Relaxed structures: Au3Cu

In Au3Cu, every Au atom was replaced by Li or Pt. Each began in the structure of Au3Cu, and the atoms and the lattice relaxed within its symmetry.

Li3Cu (Pm-3m), relaxed in r2SCAN (our DFT code):
{"group": "Pm-3m", "cell": {"a": 3.925}, "sites": [["Cu", "1a", 0, 0, 0], ["Li", "3c", 0, 0.5, 0.5]]}

Pt3Cu (Pm-3m), held on the lattice of Au3Cu, relaxed in PBEsol (our DFT code):
{"group": "Pm-3m", "cell": {"a": 3.975}, "sites": [["Cu", "1a", 0, 0, 0], ["Pt", "3c", 0, 0.5, 0.5]]}

Pt3Cu (Pm-3m), held on the lattice of Au3Cu, relaxed in PBE (GPAW):
{"group": "Pm-3m", "cell": {"a": 4.064}, "sites": [["Cu", "1a", 0, 0, 0], ["Pt", "3c", 0, 0.5, 0.5]]}

Pt3Cu (Pm-3m), held on the lattice of Au3Cu, relaxed in r2SCAN (our DFT code):
{"group": "Pm-3m", "cell": {"a": 4.009}, "sites": [["Cu", "1a", 0, 0, 0], ["Pt", "3c", 0, 0.5, 0.5]]}
